Relaxed structures: Hf2TiSiO8

In Hf2TiSiO8, every Ti atom was replaced by Zr or Sn. Each began in the structure of Hf2TiSiO8, and the atoms and the lattice relaxed within its symmetry.

Hf2ZrSiO8 (Cmm2), relaxed in r2SCAN (VASP):
{"group": "Cmm2", "cell": {"a": 6.605, "b": 6.605, "c": 6.2}, "sites": [["Hf", "2a", 0, 0, 0.7607], ["Hf", "2b", 0, 0.5, 0.5009], ["O", "4d", 0.1937, 0, 0.5033], ["O", "4d", 0.2209, 0, 0.9977], ["O", "4e", 0, 0.3155, 0.7788], ["O", "4e", 0, 0.3176, 0.22], ["Si", "2b", 0, 0.5, 0.9988], ["Zr", "2a", 0, 0, 0.2401]]}

Hf2ZrSiO8 (Cmm2), relaxed in PBEsol (VASP):
{"group": "Cmm2", "cell": {"a": 6.598, "b": 6.606, "c": 6.188}, "sites": [["Hf", "2a", 0, 0, 0.2397], ["Hf", "2b", 0, 0.5, 0.4994], ["O", "4d", 0.183, 0.5, 0.7795], ["O", "4d", 0.1847, 0.5, 0.2216], ["O", "4e", 0, 0.1937, 0.4971], ["O", "4e", 0, 0.22, 0.0019], ["Si", "2b", 0, 0.5, 0.0011], ["Zr", "2a", 0, 0, 0.7594]]}

Hf2ZrSiO8 (Cmm2), held on the lattice of Hf2TiSiO8, relaxed in r2SCAN (VASP):
{"group": "Cmm2", "cell": {"a": 6.482, "b": 6.53, "c": 6.06}, "sites": [["Hf", "2a", 0, 0, 0.2391], ["Hf", "2b", 0, 0.5, 0.4995], ["O", "4d", 0.1835, 0.5, 0.7806], ["O", "4d", 0.1855, 0.5, 0.2206], ["O", "4e", 0, 0.1946, 0.4968], ["O", "4e", 0, 0.2237, 0.0021], ["Si", "2b", 0, 0.5, 0.0014], ["Zr", "2a", 0, 0, 0.7598]]}

Hf2ZrSiO8 (Cmm2), held on the lattice of Hf2TiSiO8, relaxed in PBEsol (VASP):
{"group": "Cmm2", "cell": {"a": 6.479, "b": 6.53, "c": 6.046}, "sites": [["Hf", "2a", 0, 0, 0.2394], ["Hf", "2b", 0, 0.5, 0.4997], ["O", "4d", 0.1842, 0.5, 0.7803], ["O", "4d", 0.1858, 0.5, 0.221], ["O", "4e", 0, 0.1947, 0.4971], ["O", "4e", 0, 0.2229, 0.0017], ["Si", "2b", 0, 0.5, 0.0013], ["Zr", "2a", 0, 0, 0.7593]]}
